Relaxed structures: MgSeO4

In MgSeO4, one Se atom in 8 was replaced by S, V or Nb. All runs used one cell of 48 atoms, in which the atoms and the lattice relaxed.

MgSeO4 (I-4), relaxed in r2SCANh:
{"group": "I-4", "cell": {"a": 5.373, "c": 7.732}, "sites": [["Mg", "2a", 0, 0, 0], ["O", "8g", 0.1222, 0.2821, 0.869], ["Se", "2d", 0, 0.5, 0.75]]}

S substituting for Se in MgSeO4 (I-4), 1 in 8, relaxed in r2SCAN:
{"group": "I-4", "cell": {"a": 10.689, "c": 15.395}, "sites": [["Mg", "8g", 0.0004, 0.249, 0.3745], ["Mg", "8g", 0.0048, 0.2542, 0.8731], ["O", "8g", 0.0466, 0.6031, 0.8046], ["O", "8g", 0.0643, 0.609, 0.3098], ["O", "8g", 0.0659, 0.1081, 0.3089], ["O", "8g", 0.066, 0.1083, 0.8106], ["O", "8g", 0.1397, 0.3146, 0.4414], ["O", "8g", 0.1402, 0.8083, 0.9356], ["O", "8g", 0.1416, 0.8183, 0.438], ["O", "8g", 0.1423, 0.3129, 0.9446], ["S", "2d", 0, 0.5, 0.75], ["Se", "2c", 0, 0.5, 0.25], ["Se", "4e", 0, 0, 0.249], ["Se", "8g", 0.247, 0.251, 0.503]]}

S substituting for Se in MgSeO4 (I-4), 1 in 8, relaxed in PBEsol:
{"group": "I-4", "cell": {"a": 10.756, "c": 15.423}, "sites": [["Mg", "8g", 0.0001, 0.2491, 0.3746], ["Mg", "8g", 0.0047, 0.254, 0.8731], ["O", "8g", 0.0457, 0.6034, 0.8047], ["O", "8g", 0.0645, 0.6091, 0.31], ["O", "8g", 0.0658, 0.1083, 0.3093], ["O", "8g", 0.0659, 0.1085, 0.8105], ["O", "8g", 0.1392, 0.315, 0.4413], ["O", "8g", 0.1397, 0.8086, 0.9358], ["O", "8g", 0.1418, 0.8182, 0.4378], ["O", "8g", 0.1425, 0.3128, 0.9442], ["S", "2d", 0, 0.5, 0.75], ["Se", "2c", 0, 0.5, 0.25], ["Se", "4e", 0, 0, 0.2493], ["Se", "8g", 0.247, 0.2513, 0.5029]]}

S substituting for Se in MgSeO4 (I-4), 1 in 8, relaxed in r2SCANh:
{"group": "I-4", "cell": {"a": 10.703, "c": 15.431}, "sites": [["Mg", "8g", 0.0007, 0.2489, 0.3744], ["Mg", "8g", 0.0047, 0.2543, 0.8731], ["O", "8g", 0.0441, 0.6034, 0.8043], ["O", "8g", 0.0617, 0.6093, 0.3095], ["O", "8g", 0.0636, 0.1085, 0.8106], ["O", "8g", 0.0636, 0.1083, 0.3083], ["O", "8g", 0.1399, 0.312, 0.4415], ["O", "8g", 0.1403, 0.8057, 0.9357], ["O", "8g", 0.1409, 0.816, 0.4385], ["O", "8g", 0.1416, 0.3106, 0.9452], ["S", "2d", 0, 0.5, 0.75], ["Se", "2c", 0, 0.5, 0.25], ["Se", "4e", 0, 0, 0.2488], ["Se", "8g", 0.2472, 0.2507, 0.5031]]}

S substituting for Se in MgSeO4 (I-4), 1 in 8, relaxed in HSE06:
{"group": "I-4", "cell": {"a": 10.821, "c": 15.624}, "sites": [["Mg", "8g", 0.0006, 0.2489, 0.3744], ["Mg", "8g", 0.0047, 0.2542, 0.8731], ["O", "8g", 0.0383, 0.6043, 0.8037], ["O", "8g", 0.0571, 0.61, 0.3089], ["O", "8g", 0.0589, 0.1093, 0.8099], ["O", "8g", 0.0589, 0.1091, 0.3078], ["O", "8g", 0.1392, 0.3074, 0.442], ["O", "8g", 0.1398, 0.8005, 0.9362], ["O", "8g", 0.14, 0.8114, 0.4394], ["O", "8g", 0.1407, 0.3055, 0.9458], ["S", "2d", 0, 0.5, 0.75], ["Se", "2c", 0, 0.5, 0.25], ["Se", "4e", 0, 0, 0.2488], ["Se", "8g", 0.2471, 0.2507, 0.503]]}

V substituting for Se in MgSeO4 (I-4), 1 in 8, spin-polarized, relaxed in r2SCAN:
{"group": "I-4", "cell": {"a": 10.773, "c": 15.69}, "sites": [["Mg", "8g", 0.0027, 0.244, 0.8789], ["Mg", "8g", 0.0038, 0.7492, 0.375], ["O", "8g", 0.055, 0.615, 0.8138], ["O", "8g", 0.0602, 0.1097, 0.311], ["O", "8g", 0.0611, 0.1089, 0.8074], ["O", "8g", 0.0629, 0.6084, 0.3089], ["O", "8g", 0.134, 0.3124, 0.4429], ["O", "8g", 0.1348, 0.8152, 0.9479], ["O", "8g", 0.1475, 0.8095, 0.4374], ["O", "8g", 0.1478, 0.3108, 0.9372], ["Se", "2c", 0, 0.5, 0.25], ["Se", "4e", 0, 0, 0.2519], ["Se", "8g", 0.2468, 0.7477, 0.0012], ["V", "2d", 0, 0.5, 0.75]]}

V substituting for Se in MgSeO4 (I-4), 1 in 8, spin-polarized, relaxed in PBEsol:
{"group": "I-4", "cell": {"a": 10.856, "c": 15.698}, "sites": [["Mg", "8g", 0.0039, 0.2435, 0.8797], ["Mg", "8g", 0.004, 0.7496, 0.3746], ["O", "8g", 0.0502, 0.6164, 0.8135], ["O", "8g", 0.0603, 0.1096, 0.311], ["O", "8g", 0.0616, 0.1086, 0.808], ["O", "8g", 0.0627, 0.6085, 0.3091], ["O", "8g", 0.1327, 0.312, 0.4432], ["O", "8g", 0.134, 0.8146, 0.9482], ["O", "8g", 0.1483, 0.8098, 0.4361], ["O", "8g", 0.1489, 0.3108, 0.9372], ["Se", "2c", 0, 0.5, 0.25], ["Se", "4e", 0, 0, 0.2516], ["Se", "8g", 0.2466, 0.7468, 0.0008], ["V", "2d", 0, 0.5, 0.75]]}

V substituting for Se in MgSeO4 (I-4), 1 in 8, spin-polarized, relaxed in r2SCANh:
{"group": "I-4", "cell": {"a": 10.789, "c": 15.705}, "sites": [["Mg", "8g", 0.0028, 0.2441, 0.8786], ["Mg", "8g", 0.0039, 0.7491, 0.3751], ["O", "8g", 0.0533, 0.6147, 0.8138], ["O", "8g", 0.0577, 0.1099, 0.311], ["O", "8g", 0.0586, 0.1092, 0.8069], ["O", "8g", 0.0604, 0.6087, 0.3087], ["O", "8g", 0.1337, 0.3102, 0.4433], ["O", "8g", 0.1343, 0.8126, 0.948], ["O", "8g", 0.1475, 0.807, 0.4377], ["O", "8g", 0.1476, 0.308, 0.9374], ["Se", "2c", 0, 0.5, 0.25], ["Se", "4e", 0, 0, 0.2522], ["Se", "8g", 0.2465, 0.7476, 0.0011], ["V", "2d", 0, 0.5, 0.75]]}

Nb substituting for Se in MgSeO4 (I-4), 1 in 8, spin-polarized, relaxed in r2SCAN:
{"group": "I-4", "cell": {"a": 10.823, "c": 15.754}, "sites": [["Mg", "8g", 0.0003, 0.7615, 0.8819], ["Mg", "8g", 0.0056, 0.7483, 0.3753], ["Nb", "2d", 0, 0.5, 0.75], ["O", "8g", 0.0572, 0.1103, 0.3121], ["O", "8g", 0.0585, 0.1092, 0.8065], ["O", "8g", 0.0618, 0.6233, 0.8185], ["O", "8g", 0.0623, 0.608, 0.3087], ["O", "8g", 0.1331, 0.311, 0.4424], ["O", "8g", 0.1334, 0.8195, 0.9545], ["O", "8g", 0.1488, 0.3101, 0.9325], ["O", "8g", 0.1495, 0.8039, 0.4384], ["Se", "2c", 0, 0.5, 0.25], ["Se", "4e", 0, 0, 0.253], ["Se", "8g", 0.2465, 0.7494, 0.0043]]}

Nb substituting for Se in MgSeO4 (I-4), 1 in 8, spin-polarized, relaxed in PBEsol:
{"group": "I-4", "cell": {"a": 10.898, "c": 15.766}, "sites": [["Mg", "8g", 0.0011, 0.2385, 0.8828], ["Mg", "8g", 0.0058, 0.7488, 0.3748], ["Nb", "2d", 0, 0.5, 0.75], ["O", "8g", 0.0575, 0.1102, 0.3117], ["O", "8g", 0.0575, 0.6245, 0.8179], ["O", "8g", 0.0592, 0.109, 0.8073], ["O", "8g", 0.0624, 0.6081, 0.3089], ["O", "8g", 0.1316, 0.3104, 0.4428], ["O", "8g", 0.1325, 0.8189, 0.955], ["O", "8g", 0.1501, 0.3106, 0.9327], ["O", "8g", 0.1505, 0.8046, 0.4368], ["Se", "2c", 0, 0.5, 0.25], ["Se", "4e", 0, 0, 0.2523], ["Se", "8g", 0.2464, 0.7484, 0.0038]]}

Nb substituting for Se in MgSeO4 (I-4), 1 in 8, spin-polarized, relaxed in r2SCANh:
{"group": "I-4", "cell": {"a": 10.839, "c": 15.778}, "sites": [["Mg", "8g", 0.0004, 0.7615, 0.8815], ["Mg", "8g", 0.0054, 0.7481, 0.3755], ["Nb", "2d", 0, 0.5, 0.75], ["O", "8g", 0.0547, 0.1105, 0.3122], ["O", "8g", 0.0558, 0.1095, 0.8058], ["O", "8g", 0.0596, 0.6084, 0.3085], ["O", "8g", 0.0605, 0.6228, 0.8185], ["O", "8g", 0.1331, 0.8172, 0.9544], ["O", "8g", 0.1332, 0.3087, 0.4429], ["O", "8g", 0.1483, 0.3074, 0.9327], ["O", "8g", 0.1492, 0.8011, 0.4389], ["Se", "2c", 0, 0.5, 0.25], ["Se", "4e", 0, 0, 0.2534], ["Se", "8g", 0.2463, 0.7497, 0.0042]]}

Nb substituting for Se in MgSeO4 (I-4), 1 in 8, spin-polarized, relaxed in HSE06:
{"group": "I-4", "cell": {"a": 10.973, "c": 15.964}, "sites": [["Mg", "8g", 0.0003, 0.7615, 0.881], ["Mg", "8g", 0.0045, 0.7483, 0.3757], ["Nb", "2d", 0, 0.5, 0.75], ["O", "8g", 0.05, 0.1109, 0.3116], ["O", "8g", 0.0511, 0.11, 0.8052], ["O", "8g", 0.0535, 0.6095, 0.3079], ["O", "8g", 0.0544, 0.6227, 0.8181], ["O", "8g", 0.1326, 0.812, 0.9538], ["O", "8g", 0.1328, 0.3031, 0.4443], ["O", "8g", 0.1474, 0.3023, 0.9337], ["O", "8g", 0.1483, 0.7957, 0.439], ["Se", "2c", 0, 0.5, 0.25], ["Se", "4e", 0, 0, 0.2533], ["Se", "8g", 0.2465, 0.7499, 0.0035]]}
